Relaxed structures: Y4AsO4Cl

One point defect at a time was put into Y4AsO4Cl: O vacancy (site 2 of 2); Y vacancy (site 2 of 2). The perfect cell has 30 atoms. Its lattice was held, and the atoms relaxed.

Y4AsO4Cl (P2/m), relaxed in PBE (VASP):
{"group": "P2/m", "cell": {"a": 6.632, "b": 3.854, "c": 6.819, "beta": 90.87}, "sites": [["As", "1e", 0.5, 0.5, 0], ["Cl", "1a", 0, 0, 0], ["O", "2m", 0.3276, 0, 0.6155], ["O", "2n", 0.1566, 0.5, 0.3603], ["Y", "2m", 0.3419, 0, 0.2759], ["Y", "2n", 0.1773, 0.5, 0.6941]]}

A neutral O vacancy (site 2 of 2) in Y4AsO4Cl (P2/m), 30-atom cell, relaxed in PBE (VASP):
29
Lattice="6.6316 -3.854 0.0506 0.0511 3.854 6.8192 -6.6316 -7.708 -0.0506" pbc="T T T"
As -3.331 -5.798 -0.006
As 3.319 -5.785 0.028
As 3.299 -1.905 0.053
Y -2.176 -7.703 1.867
Y -2.257 -3.863 1.875
Y 4.384 -3.849 1.921
Y -5.46 -5.735 2.038
Y 1.2 -5.778 2.105
Y 1.158 -1.977 2.088
O -1.007 -5.772 2.456
O -1.039 -1.935 2.457
O 5.612 -1.93 2.502
O 2.203 -3.865 2.647
O -4.431 -3.843 2.599
O -2.178 -7.708 4.151
O -2.139 -3.855 4.195
O 4.491 -3.854 4.24
O -5.545 -5.817 4.286
O 1.092 -1.889 4.33
O 1.068 -5.779 4.379
Y -1.147 -5.781 4.73
Y -1.137 -1.923 4.725
Y 5.491 -1.932 4.77
Y -4.324 -3.855 4.913
Y 2.309 -3.856 4.958
Y 2.309 0.005 4.985
Cl 0.055 -3.837 6.787
Cl 0.039 -0.006 6.809
Cl 6.663 -0.011 6.837

A neutral Y vacancy (site 2 of 2) in Y4AsO4Cl (P2/m), 30-atom cell, spin-polarized, relaxed in PBE (VASP):
29
Lattice="6.6316 -3.854 0.0506 0.0511 3.854 6.8192 -6.6316 -7.708 -0.0506" pbc="T T T"
As -3.32 -5.78 0.025
Cl 0.069 -0.043 0.048
Cl -0.033 -7.77 0.101
Cl -0.136 -3.733 0.066
Y -2.206 -3.852 1.933
Y -2.229 -7.714 1.999
Y -5.398 -5.851 2.081
Y 1.19 -5.719 2.078
Y 4.455 -3.868 2.11
Y 1.168 -1.969 2.217
O 2.232 -0.115 2.422
O -1.005 -5.659 2.451
O -4.378 -3.733 2.48
O 5.578 -2.008 2.45
O -1.12 -1.913 2.492
O 2.268 -3.889 2.696
O -1.717 -7.676 4.074
O -5.59 -5.512 4.212
O -2.194 -3.878 4.248
O 1.116 -5.764 4.36
O 4.494 -3.819 4.37
O 0.878 -2.29 4.372
Y -1.093 -5.776 4.715
Y -4.382 -3.822 4.799
Y -1.172 -1.939 4.831
Y 5.583 -1.88 4.782
Y 2.272 -3.849 4.944
As 3.199 -1.24 6.579
As 3.197 1.221 6.607
